Relaxed structures: CoPI

Sheets with different numbers of (010) layers were taken from layered CoPI, stacked as in the bulk. Indices refer to the conventional cell of the ordered crystal (Pca21). Each sheet stands free in vacuum, and its atoms and in-plane lattice relaxed.

A sheet of CoPI (Pca21), 1 layer, unstable to distortion according to a learned potential, relaxed in rev-vdW-DF2 (VASP) (doubtful: the cells may differ in a second way, such as a distortion that only some of them made, so their differences needn't come from the stated change):
12
Lattice="5.453 0 0 0 6.0506 0 0 0 18.1276" pbc="T T F"
I 3.657 3.085 6.213
I 0.931 5.991 6.213
Co 5.392 3.845 7.927
Co 2.666 5.231 7.927
P 1.856 3.44 8.724
P 4.583 5.636 8.724
P 1.856 0.415 9.403
P 4.583 2.611 9.403
Co 5.392 0.819 10.201
Co 2.666 2.206 10.201
I 3.657 0.059 11.915
I 0.931 2.966 11.915

A sheet of CoPI (Pca21), 2 layers, relaxed in rev-vdW-DF2 (VASP) (doubtful: the cells may differ in a second way, such as a distortion that only some of them made, so their differences needn't come from the stated change):
24
Lattice="5.4483 0 0 0 6.0537 0 0 0 26.2305" pbc="T T F"
I 3.651 3.092 6.032
I 0.927 5.989 6.032
Co 5.385 3.852 7.748
Co 2.66 5.228 7.748
P 1.855 3.432 8.542
P 4.579 5.648 8.542
P 1.855 0.401 9.236
P 4.579 2.626 9.236
Co 5.385 0.826 10.022
Co 2.661 2.201 10.022
I 3.663 0.039 11.732
I 0.939 2.988 11.732
I 3.663 3.066 14.498
I 0.939 6.015 14.498
Co 5.385 3.853 16.209
Co 2.661 5.228 16.209
P 1.855 3.427 16.994
P 4.579 5.653 16.994
P 1.855 0.405 17.689
P 4.579 2.622 17.689
Co 5.385 0.825 18.483
Co 2.66 2.202 18.483
I 3.651 0.065 20.198
I 0.927 2.962 20.198
